Relaxed structures: Al2PAs

Shear strain was applied to Al2PAs between [0001] and [1-100]. The strain is the decrease of the right angle between them, in hundredths of a radian. Indices refer to the conventional cell of the ordered crystal (R3m). On the cubic axes of the simpler crystal in which P and As aren't told apart, [0001] is of the type <111> and [1-100] is of the type <211>. Only the atoms relaxed in the strained cells.

Al2PAs (R3m), +1.2% shear strain between [0001] and [1-100], relaxed in PBEsol (VASP):
{"group": "Cm", "cell": {"a": 6.827, "b": 3.942, "c": 6.803, "beta": 108.85}, "sites": [["Al", "2a", 0.0023, 0.5, 0.5077], ["Al", "2a", 0.4969, 0.5, 0.9924], ["As", "2a", 0.1253, 0, 0.3739], ["P", "2a", 0.1255, 0.5, 0.8759]]}

Al2PAs (R3m), +2.4% shear strain between [0001] and [1-100], relaxed in PBEsol (VASP):
{"group": "Cm", "cell": {"a": 6.827, "b": 3.942, "c": 6.777, "beta": 108.24}, "sites": [["Al", "2a", 0.002, 0.5, 0.5077], ["Al", "2a", 0.4964, 0.5, 0.9925], ["As", "2a", 0.1259, 0, 0.3739], ["P", "2a", 0.1257, 0.5, 0.8759]]}

Al2PAs (R3m), +3.6% shear strain between [0001] and [1-100], relaxed in PBEsol (VASP):
{"group": "Cm", "cell": {"a": 6.828, "b": 3.942, "c": 6.752, "beta": 107.62}, "sites": [["Al", "2a", 0.0017, 0.5, 0.5078], ["Al", "2a", 0.4958, 0.5, 0.9925], ["As", "2a", 0.1266, 0, 0.3738], ["P", "2a", 0.1259, 0.5, 0.8759]]}
